Crystal record: Y3Ag2In (P4/mmm)

The starting structure is a calculated one from the Alexandria database (agm003436473).

Method
We optimised the atoms and lattice with plane-wave r2SCAN in our DFT code, keeping the symmetry. For comparison we relaxed it with PBEsol (our DFT code).

Computing times, on virtual CPUs of a shared AMD EPYC server
Method | k-points | One run
r2SCAN (our DFT code) | 11×11×4 | 45 s on 1 CPU
PBEsol (our DFT code) | 11×11×4 | 29 s on 1 CPU
MN15-L (VASP) | 11×11×4 | not given
r2SCAN+SOC (our DFT code) | 11×11×4 | 83 s on 4 CPUs
HSE06 (our DFT code) | 9×9×3 | 44 s on 4 CPUs
One run is the wall time to compute the 6-atom cell from scratch, at fixed geometry with those k-points, plus any analysis of its bands, orbitals and charges, which differs between methods.

The plasma energy is the unscreened one, from the bands' slopes on the Fermi surface, which was sampled on a fine grid of its own, and not on the k-mesh. It is not the plasmon's energy, which is shifted by transitions between bands. Among metals that have been measured, Drude fits to optical data mostly come within 10% of such values for simple and noble metals. They are up to about 40% lower for transition metals and their compounds, and lower still for strongly correlated ones. The mean over directions is a root mean square. The resistivity is only the part that phonons cause in a perfect, ordered crystal, by the Boltzmann equation with harmonic phonons and no thermal expansion. In tests, half of 74 compounds measured 1.1 to 2 times r2SCAN's value, or 1.2 to 2.1 times PBEsol's, in part from their defects. A quarter measured more, carbides often several times as much, and a few about a third less than was computed. The mean over directions is the inverse of the mean conductivity, and is near a polycrystal's value.

Properties
Property | r2SCAN | PBEsol
Formation energy (eV/atom) | −0.445 | −0.421
Volume per atom (Å³) | 24.76 | 23.85
Resistivity from phonons at 300 K (mean over directions), in μΩ cm | 39.0 | 44.4
Drude plasma energy (mean over directions), in eV | 3.76 | 3.37

It has no band gap in r2SCAN, and the states at the Fermi level are mainly Y d. It has none in HSE06 either.

Stability
At 0 K, r2SCAN finds no imaginary vibration in a supercell of 192 atoms.

Structure
The crystal is tetragonal (P4/mmm). Its primitive cell in extended XYZ format, in Å:
6
Lattice="3.644 0 0 0 3.644 0 0 0 11.1895" pbc="T T T"
Y 0 0 0
Y 0 0 3.61
Y 0 0 7.58
Ag 1.822 1.822 1.829
Ag 1.822 1.822 9.361
In 1.822 1.822 5.595